Relaxed structures: NbMo3S8

A uniaxial stress strained NbMo3S8 along [001]. Positive strain is tensile. Indices refer to the conventional cell of the ordered crystal (Pmm2). On the hexagonal axes of the simpler crystal in which Nb and Mo aren't told apart, [001] is of the type <10-10>. The atoms and the rest of the lattice relaxed, so that the only stress is the imposed one.

NbMo3S8 (Pmm2), +1.5% uniaxial strain along [001], relaxed in r2SCAN+D3(BJ) (VASP):
{"group": "Pmm2", "cell": {"a": 3.203, "b": 12.143, "c": 5.654}, "sites": [["Mo", "1a", 0, 0, 0.332], ["Mo", "1c", 0.5, 0, 0.8321], ["Mo", "1d", 0.5, 0.5, 0.165], ["Nb", "1b", 0, 0.5, 0.6717], ["S", "2g", 0, 0.126, 0.6645], ["S", "2g", 0, 0.3738, 0.3308], ["S", "2h", 0.5, 0.1261, 0.1644], ["S", "2h", 0.5, 0.371, 0.8399]]}

NbMo3S8 (Pmm2), +1.5% uniaxial strain along [001], relaxed in PBE+D3(BJ) (VASP):
{"group": "Pmm2", "cell": {"a": 3.179, "b": 11.89, "c": 5.61}, "sites": [["Mo", "1a", 0, 0, 0.333], ["Mo", "1c", 0.5, 0, 0.833], ["Mo", "1d", 0.5, 0.5, 0.1646], ["Nb", "1b", 0, 0.5, 0.6698], ["S", "2g", 0, 0.1297, 0.6653], ["S", "2g", 0, 0.3698, 0.33], ["S", "2h", 0.5, 0.1297, 0.1653], ["S", "2h", 0.5, 0.3672, 0.8392]]}

NbMo3S8 (Pmm2), +3% uniaxial strain along [001], relaxed in r2SCAN+D3(BJ) (VASP):
{"group": "Pmm2", "cell": {"a": 3.192, "b": 12.119, "c": 5.738}, "sites": [["Mo", "1a", 0, 0, 0.3313], ["Mo", "1c", 0.5, 0, 0.8313], ["Mo", "1d", 0.5, 0.5, 0.1656], ["Nb", "1b", 0, 0.5, 0.6722], ["S", "2g", 0, 0.1258, 0.663], ["S", "2g", 0, 0.3741, 0.3323], ["S", "2h", 0.5, 0.1258, 0.163], ["S", "2h", 0.5, 0.3713, 0.8416]]}

NbMo3S8 (Pmm2), +3% uniaxial strain along [001], relaxed in PBE+D3(BJ) (VASP):
{"group": "Pmm2", "cell": {"a": 3.17, "b": 11.873, "c": 5.693}, "sites": [["Mo", "1a", 0, 0, 0.3317], ["Mo", "1c", 0.5, 0, 0.8318], ["Mo", "1d", 0.5, 0.5, 0.1656], ["Nb", "1b", 0, 0.5, 0.6709], ["S", "2g", 0, 0.1293, 0.6632], ["S", "2g", 0, 0.3702, 0.332], ["S", "2h", 0.5, 0.1294, 0.1632], ["S", "2h", 0.5, 0.3676, 0.8416]]}

NbMo3S8 (Pmm2), +4.5% uniaxial strain along [001], relaxed in r2SCAN+D3(BJ) (VASP):
{"group": "Pmm2", "cell": {"a": 3.182, "b": 12.096, "c": 5.822}, "sites": [["Mo", "1a", 0, 0, 0.3301], ["Mo", "1c", 0.5, 0, 0.8302], ["Mo", "1d", 0.5, 0.5, 0.1666], ["Nb", "1b", 0, 0.5, 0.6731], ["S", "2g", 0, 0.1256, 0.6612], ["S", "2g", 0, 0.3745, 0.3339], ["S", "2h", 0.5, 0.1256, 0.1612], ["S", "2h", 0.5, 0.3716, 0.8436]]}

NbMo3S8 (Pmm2), +4.5% uniaxial strain along [001], relaxed in PBE+D3(BJ) (VASP):
{"group": "Pmm2", "cell": {"a": 3.161, "b": 11.855, "c": 5.775}, "sites": [["Mo", "1a", 0, 0, 0.331], ["Mo", "1c", 0.5, 0, 0.831], ["Mo", "1d", 0.5, 0.5, 0.1662], ["Nb", "1b", 0, 0.5, 0.6716], ["S", "2g", 0, 0.129, 0.6617], ["S", "2g", 0, 0.3707, 0.3335], ["S", "2h", 0.5, 0.129, 0.1617], ["S", "2h", 0.5, 0.368, 0.8433]]}

NbMo3S8 (Pmm2), +4.5% uniaxial strain along [001], other dimensions held, relaxed in r2SCAN+D3(BJ) (VASP):
{"group": "Pmm2", "cell": {"a": 3.215, "b": 12.165, "c": 5.822}, "sites": [["Mo", "1a", 0, 0, 0.3305], ["Mo", "1c", 0.5, 0, 0.8305], ["Mo", "1d", 0.5, 0.5, 0.1663], ["Nb", "1b", 0, 0.5, 0.6728], ["S", "2g", 0, 0.1246, 0.662], ["S", "2g", 0, 0.3755, 0.333], ["S", "2h", 0.5, 0.1246, 0.1621], ["S", "2h", 0.5, 0.3728, 0.8428]]}

NbMo3S8 (Pmm2), +4.5% uniaxial strain along [001], other dimensions held, relaxed in PBE+D3(BJ) (VASP):
{"group": "Pmm2", "cell": {"a": 3.189, "b": 11.907, "c": 5.775}, "sites": [["Mo", "1a", 0, 0, 0.3313], ["Mo", "1c", 0.5, 0, 0.8313], ["Mo", "1d", 0.5, 0.5, 0.1659], ["Nb", "1b", 0, 0.5, 0.6715], ["S", "2g", 0, 0.1282, 0.6624], ["S", "2g", 0, 0.3716, 0.3326], ["S", "2h", 0.5, 0.1282, 0.1624], ["S", "2h", 0.5, 0.3689, 0.8425]]}
